Orthorhombic ScFe2VO6 from first principles

The starting structure is that of Cd2BiVO6 (Cmc21), with Cd replaced by Fe, and Bi replaced by Sc.

Method
VASP relaxed the atoms and the lattice in PBE+U, with PBE PAW potentials (O, Sc_sv, V_pv, Fe_pv), a 520 eV cutoff, Gaussian smearing of 0.05 eV, U = 3.25 eV on V d, U = 5.3 eV on Fe d and 4×4×4 k-points along the computed cell's own vectors. r2SCAN was run once at that geometry, with no U, from the same starting spins. The spins are collinear and spin–orbit coupling is left out, so no moment has an orbital part. An atom's moment is the part within a sphere round it, so the atoms' moments needn't add up to the cell's. In a test, such moments on V to Ni lay typically 0.2 to 0.4 μB from measured ordered moments. In a test, a search of spin orders like the one below ended with antiparallel spins for three in four known antiferromagnets, and with parallel ones for seven in eight ferromagnets.

Computing times, on virtual CPUs of a shared Intel Xeon server
Method | k-points | Work | Runs | Total CPU time
PBE+U (VASP) | 4×4×4 | 1 cell of 20 atoms, relaxed | 8 | 13 h
r2SCAN (VASP) | 4×4×4 | 1 cell of 20 atoms, fixed geometry | 1 | 76 min
A total includes any relaxation, mostly from another method's geometry, and further runs for band edges, spin states, other properties or references, whose cells and meshes can differ.

The PBE+U formation energy is against the pure elements, each relaxed by the same method but with no U on V or Fe. It includes the fitted corrections of Wang et al. (2021) that the Materials Project uses: −0.687 eV for each O, −1.700 eV for each V and −2.256 eV for each Fe. In a test on known compounds, such values lay typically 0.05 eV per atom from measured enthalpies, and over 0.18 in one case of ten. It doesn't show whether the crystal is stable against other compounds.

Structure
The crystal is orthorhombic (Cmc21). Its 20-atom cell in POSCAR format:
ScFe2VO6
1.0
4.2028 -5.2386 0
4.2028 5.2386 0
0 0 5.4453
O Sc V Fe
12 2 2 4
Direct
0.3911 0.9401 0.3768
0.6089 0.0599 0.8768
0.9401 0.3911 0.8768
0.0599 0.6089 0.3768
0.3385 0.3464 0.2434
0.6615 0.6536 0.7434
0.3464 0.3385 0.7434
0.6536 0.6615 0.2434
0.2269 0.7731 0.8503
0.7731 0.2269 0.3503
0.0067 0.9933 0.5535
0.9933 0.0067 0.0535
0.419 0.581 0.9875
0.581 0.419 0.4875
0.1704 0.8296 0.5352
0.8296 0.1704 0.0352
0.3235 0.0992 0.0216
0.6765 0.9008 0.5216
0.0992 0.3235 0.5216
0.9008 0.6765 0.0216

Spin moments in μB, in the same order of atoms:
PBE+U: 0.00 0.00 0.00 0.00 0.01 −0.01 −0.01 0.01 0.01 −0.01 −0.01 0.01 −0.02 0.02 −0.05 0.05 3.73 −3.73 −3.73 3.73
r2SCAN: −0.01 0.01 0.01 −0.01 0.03 −0.03 −0.03 0.03 0.04 −0.04 −0.06 0.06 −0.02 0.02 0.03 −0.03 3.64 −3.64 −3.64 3.64

Results
Property | Method and value
Net spin moment of the 20-atom cell | PBE+U gives 0.00 μB, r2SCAN gives 0.00 μB
Formation energy | PBE+U gives −2.402 eV/atom
Volume | PBE+U gives 11.99 Å³ per atom

In PBE+U the state given has antiparallel spins that cancel, and a gap at the computed k-points. Its spins started with sizes of 5 μB on Fe. The crystal was first relaxed from a start with parallel spins, and two other patterns of signs were then tried at that geometry. The lower lay 9 meV per atom of Fe below the first state, so it was relaxed in its turn and is the one given. The first had parallel spins, with a net moment of 16.00 μB for this cell. So small a difference leaves the true order open. The relaxation kept the symmetry of the atoms and their starting spins. Any distortions of under 0.02 Å were then averaged out.